Relaxed structures: Se

A uniaxial stress strained pure Se along [11-20]. Positive strain is tensile. The atoms and the rest of the lattice relaxed, so that the only stress is the imposed one.

Se (P3221), -0.75% uniaxial strain along [11-20], relaxed in r2SCAN+D3(BJ) (VASP) (doubtful):
{"group": "C2", "cell": {"a": 7.503, "b": 4.284, "c": 5.026, "beta": 90.23}, "sites": [["Se", "2b", 0, 0.7719, 0.5], ["Se", "4c", 0.1133, 0.114, 0.1668]]}

Se (P3221), -0.75% uniaxial strain along [11-20], relaxed in rev-vdW-DF2 (VASP) (doubtful: it relaxed to a cell whose proportions differ from the given one's by over 8%):
{"group": "C2", "cell": {"a": 7.14, "b": 4.083, "c": 5.172, "beta": 90.18}, "sites": [["Se", "2b", 0, 0.7523, 0.5], ["Se", "4c", 0.1231, 0.1238, 0.1667]]}

Se (P3221), -0.75% uniaxial strain along [11-20], relaxed in PBEsol+D3(BJ) (GPAW) (doubtful: it relaxed to a cell whose proportions differ from the given one's by over 8%):
{"group": "C2", "cell": {"a": 6.714, "b": 3.84, "c": 5.153, "beta": 90.19}, "sites": [["Se", "2b", 0, 0.7355, 0.5], ["Se", "4c", 0.1314, 0.1323, 0.1667]]}

Se (P3221), -0.75% uniaxial strain along [11-20], relaxed in LDA (SIESTA) (doubtful: it relaxed to a cell whose proportions differ from the given one's by over 8%):
{"group": "C2", "cell": {"a": 6.875, "b": 3.931, "c": 5.213, "beta": 90.21}, "sites": [["Se", "2b", 0, 0.7346, 0.5], ["Se", "4c", 0.132, 0.1327, 0.1667]]}

Se (P3221), -1.5% uniaxial strain along [11-20], relaxed in r2SCAN+D3(BJ) (VASP) (doubtful):
{"group": "C2", "cell": {"a": 7.527, "b": 4.252, "c": 5.031, "beta": 90.45}, "sites": [["Se", "2b", 0, 0.7708, 0.5], ["Se", "4c", 0.1132, 0.1146, 0.167]]}

Se (P3221), -1.5% uniaxial strain along [11-20], relaxed in rev-vdW-DF2 (VASP) (doubtful: it relaxed to a cell whose proportions differ from the given one's by over 8%):
{"group": "C2", "cell": {"a": 7.158, "b": 4.052, "c": 5.179, "beta": 90.39}, "sites": [["Se", "2b", 0, 0.751, 0.5], ["Se", "4c", 0.123, 0.1245, 0.1668]]}

Se (P3221), -2.25% uniaxial strain along [11-20], relaxed in r2SCAN+D3(BJ) (VASP) (doubtful):
{"group": "C2", "cell": {"a": 7.553, "b": 4.219, "c": 5.035, "beta": 90.67}, "sites": [["Se", "2b", 0, 0.7697, 0.5], ["Se", "4c", 0.1131, 0.1151, 0.1672]]}

Se (P3221), -2.25% uniaxial strain along [11-20], relaxed in rev-vdW-DF2 (VASP) (doubtful: it relaxed to a cell whose proportions differ from the given one's by over 8%):
{"group": "C2", "cell": {"a": 7.173, "b": 4.021, "c": 5.186, "beta": 90.59}, "sites": [["Se", "2b", 0, 0.7496, 0.5], ["Se", "4c", 0.1229, 0.1252, 0.1669]]}

Se (P3221), -2.25% uniaxial strain along [11-20], relaxed in PBEsol+D3(BJ) (GPAW) (doubtful: it relaxed to a cell whose proportions differ from the given one's by over 8%):
{"group": "C2", "cell": {"a": 6.737, "b": 3.782, "c": 5.173, "beta": 90.59}, "sites": [["Se", "2b", 0, 0.7331, 0.5], ["Se", "4c", 0.1314, 0.1335, 0.1667]]}

Se (P3221), -2.25% uniaxial strain along [11-20], relaxed in LDA (SIESTA) (doubtful: it relaxed to a cell whose proportions differ from the given one's by over 8%):
{"group": "C2", "cell": {"a": 6.906, "b": 3.871, "c": 5.234, "beta": 90.69}, "sites": [["Se", "2b", 0, 0.7324, 0.5], ["Se", "4c", 0.1318, 0.1338, 0.1669]]}

Se (P3221), -2.25% uniaxial strain along [11-20], other dimensions held, relaxed in r2SCAN+D3(BJ) (VASP) (doubtful):
{"group": "C2", "cell": {"a": 7.477, "b": 4.219, "c": 5.022, "beta": 90.0}, "sites": [["Se", "2b", 0, 0.768, 0.5], ["Se", "4c", 0.114, 0.116, 0.166]]}

Se (P3221), -2.25% uniaxial strain along [11-20], other dimensions held, relaxed in rev-vdW-DF2 (VASP):
{"group": "C2", "cell": {"a": 7.125, "b": 4.021, "c": 5.164, "beta": 90.0}, "sites": [["Se", "2b", 0, 0.7474, 0.5], ["Se", "4c", 0.1237, 0.1263, 0.166]]}

Se (P3221), -2.25% uniaxial strain along [11-20], other dimensions held, relaxed in PBEsol+D3(BJ) (GPAW) (doubtful: it relaxed to a cell whose proportions differ from the given one's by over 8%):
{"group": "C2", "cell": {"a": 6.701, "b": 3.782, "c": 5.143, "beta": 90.0}, "sites": [["Se", "2b", 0, 0.7302, 0.5], ["Se", "4c", 0.132, 0.1349, 0.166]]}

Se (P3221), -2.25% uniaxial strain along [11-20], other dimensions held, relaxed in LDA (SIESTA) (doubtful: it relaxed to a cell whose proportions differ from the given one's by over 8%):
{"group": "C2", "cell": {"a": 6.859, "b": 3.871, "c": 5.202, "beta": 90.0}, "sites": [["Se", "2b", 0, 0.7297, 0.5], ["Se", "4c", 0.1326, 0.1352, 0.166]]}
